Orthorhombic AgCuSn from first principles

This crystal was derived from AgInSn (Amm2) by replacing In by Cu.

Method
We optimised the atoms and lattice with plane-wave r2SCAN in our DFT code, keeping the symmetry. For comparison we relaxed it with PBEsol (our DFT code).

Computing times, on virtual CPUs of a shared AMD EPYC server
Method | k-points | One run
r2SCAN (our DFT code) | 13×11×11 | 74 s on 1 CPU
PBEsol (our DFT code) | 13×11×11 | 38 s on 1 CPU
SCAN+rVV10 (VASP) | 13×11×11 | not given
r2SCAN+SOC (our DFT code) | 13×11×11 | 1.9 min on 2 CPUs
HSE06 (our DFT code) | 11×9×9 | 68 s on 4 CPUs
HISS (our DFT code) | 11×9×9 | 74 s on 4 CPUs
One run is the wall time to compute the 3-atom cell from scratch, at fixed geometry with those k-points, plus any analysis of its bands, orbitals and charges, which differs between methods.

A machine-learned potential finds that this structure, once disturbed, distorts and gains at least 54 meV per atom. The plasma energy is the unscreened one, from the bands' slopes on the Fermi surface, which was sampled on a fine grid of its own, and not on the k-mesh. It is not the plasmon's energy, which is shifted by transitions between bands. Among metals that have been measured, Drude fits to optical data mostly come within 10% of such values for simple and noble metals. They are up to about 40% lower for transition metals and their compounds, and lower still for strongly correlated ones. The mean over directions is a root mean square. The product ρλ of resistivity and mean free path follows from the Fermi surface alone, which was sampled on a fine grid of its own, and not on the k-mesh. It assumes one mean free path λ for all electrons, and gives neither ρ nor λ by itself. The smaller it is, the less resistivity a thin film's or wire's surfaces add. As a guide to real films it is rough: among metals that have been measured, fits to resistivity against thickness match it for some, and are larger for most, at times tenfold. The mean over directions is a harmonic one.

Structure
{"space_group": "Amm2 (No. 38)", "abc_angstrom": [3.016, 2.93, 12.614], "angles": [90, 90, 90], "sites": [["Ag", "2a", 0, 0, 0.0169], ["Cu", "2b", 0.5, 0, 0.6503], ["Sn", "2b", 0.5, 0, 0.3297]]}

Stability
At 0 K, PBEsol finds almost no stiffness against one strain. In r2SCAN it is unstable against its elements.

Properties
Method | Formation energy (eV/atom) | Volume per atom (Å³) | Drude plasma energy (mean over directions), in eV | Resistivity times mean free path, ρλ (mean over directions), in 10⁻¹⁶ Ω m²
r2SCAN | 0.229 | 18.58 | 7.65 | 10.0
PBEsol | 0.162 | 18.02 | 7.59 | 9.9

It has no band gap in r2SCAN. It has none in HSE06 or HISS either.